Relaxed structures: Sr2GeO4

In Sr2GeO4, one Sr atom in 8 (15-fold site) was replaced by Y, Ba or La. All runs used one cell of 28 atoms, in which the atoms and the lattice relaxed.

Sr2GeO4 (Ama2), relaxed in HSE06:
{"group": "Ama2", "cell": {"a": 7.921, "b": 9.398, "c": 5.865}, "sites": [["Ge", "4b", 0.25, 0.1941, 0.4952], ["O", "4b", 0.25, 0.0681, 0.7192], ["O", "4b", 0.25, 0.367, 0.6085], ["O", "8c", 0.073, 0.1841, 0.3148], ["Sr", "4a", 0, 0, 0.0071], ["Sr", "4b", 0.25, 0.3293, 0.0056]]}

Sr2GeO4 (Ama2), relaxed in B3LYP:
{"group": "Ama2", "cell": {"a": 7.976, "b": 9.554, "c": 5.908}, "sites": [["Ge", "4b", 0.25, 0.192, 0.4951], ["O", "4b", 0.25, 0.0673, 0.719], ["O", "4b", 0.25, 0.3636, 0.606], ["O", "8c", 0.0736, 0.181, 0.3148], ["Sr", "4a", 0, 0, 0.0104], ["Sr", "4b", 0.25, 0.3294, 0.0051]]}

Y substituting for Sr (15-fold site) in Sr2GeO4 (Ama2), 1 in 8, spin-polarized, relaxed in HSE06:
28
Lattice="0.0083 0.1324 -5.838 -8.2939 0.0143 0.0119 -0.0166 9.1437 -0.2086" pbc="T T T"
Sr -8.245 9.214 -6.03
Ge -6.132 2.933 -5.779
O -3.645 6.376 -5.075
O -0.88 6.235 -4.928
O -7.675 2.792 -4.806
O -5.025 2.399 -4.346
O -2.103 0.579 -4.081
O -6.524 8.846 -4.061
O -2.049 3.424 -3.764
O -6.206 5.953 -3.802
Sr -4.192 4.428 -3.169
Sr -0.019 4.894 -3.107
Sr -2.465 7.594 -3.146
Ge -6.243 7.498 -2.959
Y -6.637 1.787 -2.899
Ge -1.989 1.881 -2.928
O -0.44 1.793 -2.049
O -4.737 7.574 -2.046
O -7.522 7.277 -1.766
O -6.407 3.789 -1.667
O -3.133 1.976 -1.598
O -2.156 5.321 -1.597
O -6.168 1.208 -0.818
O -2.082 8.049 -0.837
Sr -5.907 6.003 -0.283
Sr -1.489 3.272 -0.205
Ge -2.194 6.417 -0.214
Sr -4.038 0.309 -0.007

Y substituting for Sr (15-fold site) in Sr2GeO4 (Ama2), 1 in 8, spin-polarized, relaxed in PBEsol:
28
Lattice="-0.0079 0.1295 -5.8313 -8.1615 0.0196 -0.0108 -0.0228 9.0646 -0.2058" pbc="T T T"
Sr -8.144 9.175 -6.025
Sr -4.021 0.377 -5.806
Ge -6.056 2.913 -5.791
O -3.623 6.342 -5.04
O -0.82 6.219 -4.919
O -7.605 2.725 -4.794
O -4.907 2.413 -4.371
O -2.056 0.584 -4.128
O -6.346 8.774 -4.141
O -6.132 5.863 -3.828
O -2.044 3.438 -3.747
Sr -4.149 4.459 -3.145
Sr -0.042 4.811 -3.093
Sr -2.361 7.544 -3.137
Ge -6.146 7.425 -2.995
Y -6.498 1.769 -2.915
Ge -1.985 1.871 -2.933
O -0.432 1.792 -2.027
O -4.648 7.451 -2.038
O -7.473 7.249 -1.829
O -6.272 3.781 -1.71
O -3.154 1.919 -1.607
O -2.118 5.252 -1.586
O -6.078 1.176 -0.841
O -2.059 8.008 -0.845
Sr -5.888 5.971 -0.298
Sr -1.542 3.206 -0.195
Ge -2.152 6.37 -0.206

Y substituting for Sr (15-fold site) in Sr2GeO4 (Ama2), 1 in 8, spin-polarized, relaxed in r2SCAN:
28
Lattice="-0.011 0.1342 -5.8535 -8.1858 0.0183 -0.0151 -0.0215 9.1215 -0.2125" pbc="T T T"
Sr -8.176 9.251 -6.064
Sr -4.037 0.379 -5.819
Ge -6.058 2.942 -5.81
O -3.618 6.373 -5.073
O -0.821 6.212 -4.989
O -7.603 2.771 -4.828
O -4.929 2.418 -4.388
O -6.365 8.817 -4.162
O -2.06 0.597 -4.131
O -2.046 3.434 -3.754
O -6.149 5.921 -3.833
Sr -4.163 4.483 -3.159
Sr -2.36 7.589 -3.151
Sr -0.042 4.84 -3.112
Ge -6.167 7.479 -3.015
Y -6.519 1.777 -2.923
Ge -1.992 1.878 -2.942
O -4.681 7.518 -2.059
O -0.444 1.786 -2.047
O -7.501 7.32 -1.867
O -6.321 3.8 -1.709
O -3.155 1.926 -1.623
O -2.141 5.303 -1.607
O -6.089 1.212 -0.836
O -2.064 8.036 -0.836
Sr -5.927 6.014 -0.299
Sr -1.533 3.244 -0.196
Ge -2.158 6.4 -0.22

Y substituting for Sr (15-fold site) in Sr2GeO4 (Ama2), 1 in 8, spin-polarized, relaxed in B3LYP:
28
Lattice="0.0393 0.1648 -5.8964 -8.4252 0.0155 0.0559 -0.0169 9.2531 -0.2589" pbc="T T T"
Ge -6.208 2.991 -5.784
O -3.664 6.448 -5.176
O -0.899 6.197 -5.062
O -7.769 2.837 -4.814
O -5.1 2.446 -4.345
O -6.683 8.988 -4.072
O -2.162 0.563 -4.047
O -6.285 6.082 -3.859
O -2.062 3.433 -3.82
Sr -4.217 4.459 -3.202
Sr 0.011 5 -3.166
Sr -2.561 7.682 -3.202
Ge -6.34 7.625 -2.992
Y -6.748 1.843 -2.886
Ge -1.996 1.906 -2.936
O -0.429 1.831 -2.067
O -4.818 7.731 -2.089
O -7.601 7.359 -1.769
O -6.479 3.874 -1.693
O -2.214 5.417 -1.691
O -3.12 2.045 -1.575
O -2.098 8.126 -0.855
O -6.254 1.242 -0.797
Sr -5.974 6.068 -0.302
Ge -2.239 6.474 -0.265
Sr -1.454 3.379 -0.202
Sr -8.366 9.199 -0.225
Sr -4.055 0.372 -0.017

Ba substituting for Sr (15-fold site) in Sr2GeO4 (Ama2), 1 in 8, relaxed in HSE06:
28
Lattice="0 -0.0109 -5.8552 -7.8733 0 0 0 9.6499 0.0174" pbc="T T T"
Ge -5.905 3.048 -5.819
Ge -1.968 6.659 -5.812
O -7.33 3.246 -4.812
O -4.48 3.246 -4.812
O -3.368 6.567 -4.753
O -0.569 6.567 -4.753
O -5.905 8.81 -4.348
O -1.968 0.646 -4.197
O -1.968 3.456 -3.48
O -5.905 6.101 -3.498
Ba -5.905 1.564 -2.966
Sr -3.928 4.823 -2.97
Sr -0.009 4.823 -2.97
Sr -1.968 7.991 -2.952
Ge -1.968 1.814 -2.862
Ge -5.905 7.755 -2.93
O -7.301 7.963 -1.884
O -4.509 7.963 -1.884
O -3.361 1.687 -1.799
O -0.576 1.687 -1.799
O -5.905 4.17 -1.334
O -1.968 5.489 -1.272
O -1.968 8.306 -0.602
O -5.905 1.364 -0.438
Sr -1.968 3.184 0.005
Sr -5.905 6.472 0.004
Sr -3.934 9.603 -0.049
Sr -0.002 9.603 -0.049

Ba substituting for Sr (15-fold site) in Sr2GeO4 (Ama2), 1 in 8, relaxed in PBEsol:
28
Lattice="0 -0.0123 -5.8335 -7.8332 0 0 0 9.5473 0.0199" pbc="T T T"
Ge -5.875 3.009 -5.796
Ge -1.958 6.595 -5.79
O -7.313 3.187 -4.781
O -4.437 3.187 -4.781
O -3.371 6.52 -4.723
O -0.546 6.52 -4.723
O -5.875 8.732 -4.339
O -1.958 0.624 -4.199
O -1.958 3.45 -3.486
O -5.875 6.003 -3.509
Ba -5.875 1.542 -2.96
Ge -1.958 1.803 -2.854
Sr -3.908 4.771 -2.94
Sr -0.009 4.771 -2.94
Ge -5.875 7.66 -2.918
Sr -1.958 7.906 -2.944
O -7.283 7.851 -1.86
O -4.467 7.851 -1.86
O -3.363 1.69 -1.782
O -0.554 1.69 -1.782
O -5.875 4.149 -1.336
O -1.958 5.414 -1.279
O -1.958 8.248 -0.618
O -5.875 1.322 -0.457
Sr -1.958 3.15 -0.001
Sr -5.875 6.405 -0.005
Sr -3.913 9.501 -0.028
Sr -0.003 9.501 -0.028

Ba substituting for Sr (15-fold site) in Sr2GeO4 (Ama2), 1 in 8, relaxed in r2SCAN:
28
Lattice="0 -0.0156 -5.8627 -7.8726 0 0 0 9.6016 0.0252" pbc="T T T"
Ge -5.904 3.027 -5.825
Ge -1.968 6.629 -5.815
O -7.337 3.228 -4.823
O -4.472 3.228 -4.823
O -3.376 6.543 -4.758
O -0.56 6.543 -4.758
O -5.904 8.755 -4.355
O -1.968 0.645 -4.209
O -1.968 3.45 -3.484
O -5.904 6.05 -3.503
Ba -5.904 1.54 -2.97
Sr -3.926 4.795 -2.95
Sr -0.01 4.795 -2.95
Ge -1.968 1.809 -2.863
Ge -5.904 7.702 -2.93
Sr -1.968 7.95 -2.948
O -7.307 7.911 -1.884
O -4.501 7.911 -1.884
O -3.367 1.687 -1.799
O -0.57 1.687 -1.799
O -5.904 4.148 -1.343
O -1.968 5.468 -1.279
O -1.968 8.281 -0.601
O -5.904 1.346 -0.432
Sr -1.968 3.171 0.007
Sr -5.904 6.426 0.005
Sr -3.934 9.55 -0.021
Sr -0.002 9.55 -0.021

Ba substituting for Sr (15-fold site) in Sr2GeO4 (Ama2), 1 in 8, relaxed in B3LYP:
28
Lattice="0 -0.0066 -5.9055 -7.9219 0 0 0 9.8069 0.0101" pbc="T T T"
Ge -5.941 3.117 -5.874
Sr -1.98 3.234 -5.898
Sr -5.941 6.571 -5.893
Ge -1.98 6.755 -5.867
O -7.373 3.333 -4.866
O -4.51 3.333 -4.866
O -3.385 6.651 -4.801
O -0.576 6.651 -4.801
O -5.941 8.951 -4.397
O -1.98 0.652 -4.23
O -1.98 3.484 -3.498
O -5.941 6.23 -3.511
Ba -5.941 1.597 -2.988
Sr -3.951 4.906 -3.014
Sr -0.01 4.906 -3.014
Ge -5.941 7.9 -2.96
Sr -1.98 8.127 -2.977
Ge -1.98 1.829 -2.886
O -7.345 8.125 -1.913
O -4.538 8.125 -1.913
O -3.378 1.69 -1.818
O -0.583 1.69 -1.818
O -5.941 4.232 -1.357
O -1.98 5.575 -1.288
O -1.98 8.413 -0.598
O -5.941 1.411 -0.42
Sr -3.958 9.759 -0.07
Sr -0.003 9.759 -0.07

La substituting for Sr (15-fold site) in Sr2GeO4 (Ama2), 1 in 8, spin-polarized, relaxed in HSE06:
28
Lattice="0 0.0622 -5.912 -7.9188 0 0 0 9.3305 -0.0979" pbc="T T T"
Ge -1.98 6.567 -5.973
Sr -7.914 0.133 -5.895
Sr -3.964 0.133 -5.895
Ge -5.939 3.033 -5.83
O -3.383 6.431 -4.92
O -0.576 6.431 -4.92
O -7.368 2.69 -4.71
O -4.51 2.69 -4.71
O -5.939 8.834 -4.252
O -1.98 0.641 -4.235
O -1.98 3.474 -3.655
O -5.939 6 -3.72
Sr -3.959 4.742 -3.096
Sr 0 4.742 -3.096
Ge -1.98 1.861 -2.966
Ge -5.939 7.584 -2.988
Sr -1.98 7.794 -3.046
La -5.939 1.702 -2.919
O -3.375 1.754 -1.885
O -0.585 1.754 -1.885
O -7.344 7.643 -1.932
O -4.534 7.643 -1.932
O -5.939 3.869 -1.674
O -1.98 5.321 -1.377
O -5.939 1.305 -0.683
O -1.98 8.133 -0.712
Sr -1.98 3.092 -0.083
Sr -5.939 6.222 -0.137

La substituting for Sr (15-fold site) in Sr2GeO4 (Ama2), 1 in 8, spin-polarized, relaxed in PBEsol:
28
Lattice="0 0.0653 -5.9 -7.8683 0 0 0 9.2268 -0.1036" pbc="T T T"
Ge -1.967 6.512 -5.966
Sr -7.86 0.125 -5.868
Sr -3.942 0.125 -5.868
Ge -5.901 2.999 -5.815
O -3.385 6.399 -4.906
O -0.549 6.399 -4.906
O -7.344 2.653 -4.686
O -4.459 2.653 -4.686
O -5.901 8.738 -4.28
O -1.967 0.63 -4.248
O -1.967 3.473 -3.661
O -5.901 5.891 -3.746
Sr -3.929 4.702 -3.064
Sr -0.005 4.702 -3.064
Sr -1.967 7.717 -3.054
Ge -1.967 1.853 -2.963
Ge -5.901 7.483 -3.001
La -5.901 1.681 -2.912
O -3.374 1.749 -1.873
O -0.561 1.749 -1.873
O -7.32 7.525 -1.937
O -4.483 7.525 -1.937
O -5.901 3.853 -1.662
O -1.967 5.243 -1.381
O -5.901 1.26 -0.691
O -1.967 8.076 -0.742
Sr -5.901 6.155 -0.15
Sr -1.967 3.05 -0.08

La substituting for Sr (15-fold site) in Sr2GeO4 (Ama2), 1 in 8, spin-polarized, relaxed in r2SCAN:
28
Lattice="0 0.065 -5.9256 -7.9108 0 0 0 9.2758 -0.1031" pbc="T T T"
Ge -1.978 6.54 -5.993
Sr -7.903 0.132 -5.892
Sr -3.963 0.132 -5.892
Ge -5.933 3.026 -5.83
O -3.39 6.408 -4.943
O -0.566 6.408 -4.943
O -7.373 2.668 -4.715
O -4.493 2.668 -4.715
O -1.978 0.645 -4.253
O -5.933 8.763 -4.303
O -1.978 3.47 -3.661
O -5.933 5.942 -3.743
Sr -3.954 4.718 -3.083
Sr -0.002 4.718 -3.083
Sr -1.978 7.755 -3.059
Ge -1.978 1.857 -2.971
Ge -5.933 7.529 -3.016
La -5.933 1.678 -2.914
O -7.346 7.596 -1.961
O -4.52 7.596 -1.961
O -3.378 1.747 -1.89
O -0.577 1.747 -1.89
O -5.933 3.86 -1.672
O -1.978 5.292 -1.39
O -5.933 1.295 -0.679
O -1.978 8.102 -0.725
Sr -1.978 3.072 -0.074
Sr -5.933 6.187 -0.145
